Mg7HgO8 (Pmmm)

This crystal was derived from Mg7ZnO8 (Pmmm; itself made from MgO by substitution) by replacing Zn by Hg.

How was it computed?
We optimised the atoms and lattice with plane-wave r2SCAN in VASP, keeping the symmetry. We then ran the hybrid HSE06 (VASP) on the result.

Computing times, on virtual CPUs of a shared Intel Xeon server
Method | k-points | One run
r2SCAN (VASP) | 8×4×3 | 6.1 min on 2 CPUs
revTPSS (VASP) | 8×4×3 | 11 min on 1 CPU
MVS (VASP) | 8×4×3 | 7.6 min on 1 CPU
DD-r2SCANH (VASP) | 4×2×2 | 8.5 min on 6 CPUs
HSE06 (VASP) | 4×2×2 | 6 min on 6 CPUs
HSE06+BSE (VASP) | 10×5×4 | 40 min on 16 CPUs
One run is the wall time to compute the 16-atom cell from scratch, at fixed geometry with those k-points, plus any analysis of its bands, orbitals and charges, which differs between methods. One run of DD-r2SCANH (VASP) leaves out the run for its permittivity. The time of a method with +BSE in its name includes its semilocal bands and screening, but not the run whose gap it borrows.

Spin-orbit coupling is left out of the properties listed below, though the crystal holds Hg. For the thermal conductivity, force constants were fitted to randomly displaced supercells, with k-meshes of their own, for the phonons' Boltzmann equation with three-phonon, four-phonon and isotope scattering. The crystal is perfect, ordered and at its 0 K volume, and conduction and scattering by electrons are left out. With r2SCAN or PBEsol, half of about 90 measured crystals came within a fifth and nine in ten within a factor of 2, not counting the softest and most anharmonic, for which no value is given. Heat that tunnels between modes is added, by Wigner's formula. Where no program gave Born charges under r2SCAN, PBEsol's were used, which in eleven tests changed a value by up to 4%. Where vibrations are sensitive to thermal motion, as here, PBEsol has typically come out a sixth too low. A random alloy can conduct several times less than an ordered one, and tens of times less if its masses differ widely. A learned potential lacks long-range dipole forces, and is typically 10 to 25% from DFT.

Where are the atoms?
data_Mg7HgO8
_symmetry_space_group_name_H-M 'Pmmm'
_symmetry_Int_Tables_number 47
_cell_length_a 3.033
_cell_length_b 6.128
_cell_length_c 8.64
_cell_angle_alpha 90
_cell_angle_beta 90
_cell_angle_gamma 90
loop_
_atom_site_label
_atom_site_fract_x
_atom_site_fract_y
_atom_site_fract_z
O1 0 0.254 0
O2 0.5 0 0.2313
O3 0 0.2854 0.5
O4 0.5 0.5 0.2445
Mg1 0 0.256 0.2425
Mg2 0.5 0 0
Mg3 0.5 0.5 0.5
Mg4 0.5 0.5 0
Hg1 0.5 0 0.5

What does the calculation predict?
Property | Method and value
Band gap (eV) | r2SCAN gives 1.91, HSE06 gives 2.87
Formation energy (eV/atom) | r2SCAN gives −2.604
Volume per atom (Å³) | r2SCAN gives 10.04
Mean lattice thermal conductivity at 300 K (W/(m K)) | r2SCAN gives 5.5

In r2SCAN the gap is indirect; the valence edge is mainly O p and Hg d; the conduction edge is mainly Hg s, O p and O s. The hybrid DD-r2SCANH in the program VASP disagrees on the band gap, giving 4.06 eV. Excitons were added by the Bethe-Salpeter equation (HSE06+BSE, in VASP), on r2SCAN bands moved rigidly to the gap of HSE06. In tests, such excitons' binding energies lay 10 to 90% above those of published calculations. The ions are held still. In a polar crystal their screening weakens the real binding, at times severalfold if it is well under 1 eV. The equation's k-mesh and limited bands can put its refractive index 5% off, or 10% near the absorption edge. HSE06's gap is often 1 to 3 eV too narrow in a wide-gap crystal, and about 1 eV in a thin film, which puts the excitons too low by as much, and an index up to 15% too high. In HSE06+BSE, the lowest direct exciton's binding energy is 0.99 eV and the mean refractive index at 589 nm is 1.94. The binding energy counts from the smallest direct gap, and that exciton is dark or weak.

What is known of its stability?
At 0 K, r2SCAN finds no imaginary vibration at the zone centre.